Ti2MnCo (P4/mmm)

The starting structure is that of TiFe (Pm-3m), with Fe replaced by equal parts of Mn and Co in one ordered arrangement.

Method
PBEsol: plane-wave DFT (VASP), gave the structure
SevenNet-l3i5: machine-learned potential, relaxed for itself

Computing times, on virtual CPUs of a shared server
Method | k-points | One run
PBEsol (VASP) | 13×13×7 | 72 s on 1 CPU
SevenNet-l3i5 | n/a | under 1 s on 1 CPU
One run is the wall time to compute the 4-atom cell from scratch, at fixed geometry with those k-points, plus any analysis of its bands, orbitals and charges, which differs between methods.

The density of states is a broadened average over interpolated bands, and can be 20% or more from the value at the Fermi level itself. The properties listed below are for a state with no moment on Co or Mn. The formation energy's elemental references include antiferromagnetic fcc Mn. The Fermi velocity is from interpolated bands, which at times puts it 10 to 20% too low.

Structure
The crystal is tetragonal (P4/mmm). Its primitive cell in JSON:
{"lattice_angstrom": [[2.9334, 0.0, 0.0], [0.0, 2.9334, 0.0], [0.0, 0.0, 5.8382]], "species": ["Ti", "Ti", "Mn", "Co"], "fractional": [[0.0, 0.0, 0.7558], [0.0, 0.0, 0.2442], [0.5, 0.5, 0.0], [0.5, 0.5, 0.5]]}

Properties
Property | PBEsol | SevenNet-l3i5
Formation energy (eV/atom) | −0.434 | −0.464
Volume per atom (Å³) | 12.56 | 13.17
Bulk modulus (GPa) | 199 | 207
Density of states at E_F (states/eV per atom) | 0.48 | n/a
Shear modulus (GPa) | 82 | 53
Debye temperature from elasticity (K) | 494 | 404
Highest phonon at Γ (cm⁻¹) | 360 | 267
Mean Fermi velocity (10⁵ m/s) | 2.6 | n/a

It has no band gap in PBEsol, and the states at the Fermi level are mainly Co d, Mn d and Ti d.

Stability
At 0 K, PBEsol finds no imaginary vibration at the zone centre.